Relaxed structures: Mg3Zn2O5

A uniaxial stress strained Mg3Zn2O5 along [0001]. Positive strain is tensile. Indices refer to the conventional cell of the ordered crystal (R-3m). On the cubic axes of the simpler crystal in which Mg and Zn aren't told apart, [0001] is of the type <111>. The atoms and the rest of the lattice relaxed, so that the only stress is the imposed one.

Mg3Zn2O5 (R-3m), -3% uniaxial strain along [0001], relaxed in PBEsol:
{"group": "R-3m", "cell": {"a": 3.022, "c": 35.436}, "sites": [["Mg", "3a", 0, 0, 0], ["Mg", "6c", 0, 0, 0.2], ["O", "3b", 0, 0, 0.5], ["O", "6c", 0, 0, 0.1008], ["O", "6c", 0, 0, 0.3008], ["Zn", "6c", 0, 0, 0.4]]}

Mg3Zn2O5 (R-3m), -1.5% uniaxial strain along [0001], relaxed in PBEsol:
{"group": "R-3m", "cell": {"a": 3.011, "c": 35.984}, "sites": [["Mg", "3a", 0, 0, 0], ["Mg", "6c", 0, 0, 0.2], ["O", "3b", 0, 0, 0.5], ["O", "6c", 0, 0, 0.1009], ["O", "6c", 0, 0, 0.3008], ["Zn", "6c", 0, 0, 0.4]]}

Mg3Zn2O5 (R-3m), +1.5% uniaxial strain along [0001], relaxed in PBEsol:
{"group": "R-3m", "cell": {"a": 2.991, "c": 37.08}, "sites": [["Mg", "3a", 0, 0, 0], ["Mg", "6c", 0, 0, 0.1999], ["O", "3b", 0, 0, 0.5], ["O", "6c", 0, 0, 0.101], ["O", "6c", 0, 0, 0.3008], ["Zn", "6c", 0, 0, 0.4001]]}

Mg3Zn2O5 (R-3m), +3% uniaxial strain along [0001], relaxed in PBEsol:
{"group": "R-3m", "cell": {"a": 2.982, "c": 37.628}, "sites": [["Mg", "3a", 0, 0, 0], ["Mg", "6c", 0, 0, 0.1998], ["O", "3b", 0, 0, 0.5], ["O", "6c", 0, 0, 0.101], ["O", "6c", 0, 0, 0.3008], ["Zn", "6c", 0, 0, 0.4001]]}

Mg3Zn2O5 (R-3m), +3% uniaxial strain along [0001], other dimensions held, relaxed in PBEsol:
{"group": "R-3m", "cell": {"a": 3.0, "c": 37.628}, "sites": [["Mg", "3a", 0, 0, 0], ["Mg", "6c", 0, 0, 0.1999], ["O", "3b", 0, 0, 0.5], ["O", "6c", 0, 0, 0.101], ["O", "6c", 0, 0, 0.3008], ["Zn", "6c", 0, 0, 0.4001]]}
